Relaxed structures: Hf4SeS3Te4

Sheets with different numbers of (0001) layers were taken from layered Hf4SeS3Te4, stacked as in the bulk. Each sheet stands free in vacuum, and its atoms and in-plane lattice relaxed.

A sheet of Hf4SeS3Te4 (P3m1), 1 layer, relaxed in PBE+D3(BJ) (VASP):
12
Lattice="7.5381 0 0 -3.7691 6.5282 0 0 0 16.4245" pbc="T T F"
Te -0.007 2.18 6.535
Te 3.776 2.18 6.535
Te -1.885 5.432 6.535
Te 1.885 5.44 6.517
Hf 1.885 1.088 8.432
Hf 5.654 1.067 8.435
Hf 0.018 4.362 8.435
Hf 3.751 4.362 8.435
S 0.004 0.003 9.735
S 3.765 0.003 9.735
S 1.885 3.259 9.735
Se -1.885 3.264 9.943

A sheet of Hf4SeS3Te4 (P3m1), 2 layers, relaxed in PBE+D3(BJ) (VASP):
24
Lattice="7.5199 0 0 -3.7599 6.5124 0 0 0 22.7131" pbc="T T F"
Te -0.004 2.173 6.52
Te 3.764 2.173 6.52
Te -1.88 5.422 6.52
Te 1.88 5.427 6.494
Hf 1.88 1.085 8.425
Hf 5.64 1.06 8.416
Hf 0.022 4.354 8.416
Hf 3.738 4.354 8.416
S 0.001 0.001 9.733
S 3.759 0.001 9.733
S 1.88 3.255 9.733
Se -1.88 3.256 9.913
Te 0.003 2.169 12.839
Te 3.757 2.169 12.839
Te -1.88 5.431 12.839
Te 1.88 5.427 12.811
Hf 5.64 1.066 14.728
Hf 0.017 4.351 14.728
Hf 3.743 4.351 14.728
Hf 1.88 1.085 14.753
S 1.88 3.258 16.044
S 0.001 6.512 16.044
S 3.759 6.512 16.044
Se -1.88 3.256 16.242
